Relaxed structures: Mg4Zn3O7

In Mg4Zn3O7, every Zn atom was replaced by Cd or Hg. Each began in the structure of Mg4Zn3O7, and the atoms and the lattice relaxed within its symmetry.

Mg4Cd3O7 (R-3m), held on the lattice of Mg4Zn3O7, relaxed in PBE:
{"group": "R-3m", "cell": {"a": 3.032, "c": 51.997}, "sites": [["Cd", "3a", 0, 0, 0], ["Cd", "6c", 0, 0, 0.2796], ["Mg", "6c", 0, 0, 0.1451], ["Mg", "6c", 0, 0, 0.4352], ["O", "3b", 0, 0, 0.5], ["O", "6c", 0, 0, 0.0814], ["O", "6c", 0, 0, 0.2098], ["O", "6c", 0, 0, 0.3602]]}
